Crystal record: Ta2ZnCl6 (C2/m)

Ta2ZnCl6 was built from V2CdBr6 (C2/m) by replacing V by Ta, then replacing Cd by Zn, then replacing Br by Cl.

How was it computed?
The geometry is from r2SCAN+D3(BJ) (VASP, 450 eV cutoff) under symmetry constraints. Single-point runs followed with the hybrid HSE06+D3(BJ) (VASP) and vdW-DF2 (VASP). Values from rev-vdW-DF2 (VASP) follow a separate relaxation.

Computing times, on virtual CPUs of a shared Intel Xeon server
Method | k-points | One run
r2SCAN+D3(BJ) (VASP) | 10×10×4 | 3.3 min on 16 CPUs
rev-vdW-DF2 (VASP) | 10×10×4 | 2.5 min on 4 CPUs
vdW-DF2 (VASP) | 10×10×4 | 3.5 min on 2 CPUs
HSE06+D3(BJ) (VASP) | 10×10×4 | 2.2 h on 16 CPUs
One run is the wall time to compute the 9-atom cell from scratch, at fixed geometry with those k-points, plus any analysis of its bands, orbitals and charges, which differs between methods. HSE06+D3(BJ) (VASP) takes its exact exchange from every second k-point along each axis.

HSE06+D3(BJ) tends to make a metal's bands too wide and its moments too large, so a GGA is often nearer to measurement. vdW-DF2 is the second nonlocal van der Waals functional, made for molecules. The density of states is a broadened average over interpolated bands, and can be 20% or more from the value at the Fermi level itself. A review of the runs doubts the density of states, as the average over energy may be far from the value at the Fermi level itself, and can even change the other way.

Where are the atoms?
data_Ta2ZnCl6
_symmetry_space_group_name_H-M 'C2/m'
_symmetry_Int_Tables_number 12
_cell_length_a 13.95
_cell_length_b 3.29
_cell_length_c 8.414
_cell_angle_alpha 90
_cell_angle_beta 109.18
_cell_angle_gamma 90
loop_
_atom_site_label
_atom_site_fract_x
_atom_site_fract_y
_atom_site_fract_z
Ta1 0.31 0 0.6304
Cl1 0.0383 0 0.307
Cl2 0.3198 0 0.3456
Cl3 0.6348 0 0.0437
Zn1 0 0 0

What does the calculation predict?
Property | Method and value
Formation energy (eV/atom) | r2SCAN+D3(BJ) gives −1.200, rev-vdW-DF2 gives −1.107
Volume per atom (Å³) | r2SCAN+D3(BJ) gives 20.26, rev-vdW-DF2 gives 20.37
Density of states within 0.4 eV of E_F (states/eV per atom) | r2SCAN+D3(BJ) gives 0.22, HSE06+D3(BJ) gives 0.14, rev-vdW-DF2 gives 0.31, vdW-DF2 gives 0.29

It has no band gap in r2SCAN+D3(BJ), and the states at the Fermi level are mainly Ta d. It has none in HSE06+D3(BJ) either.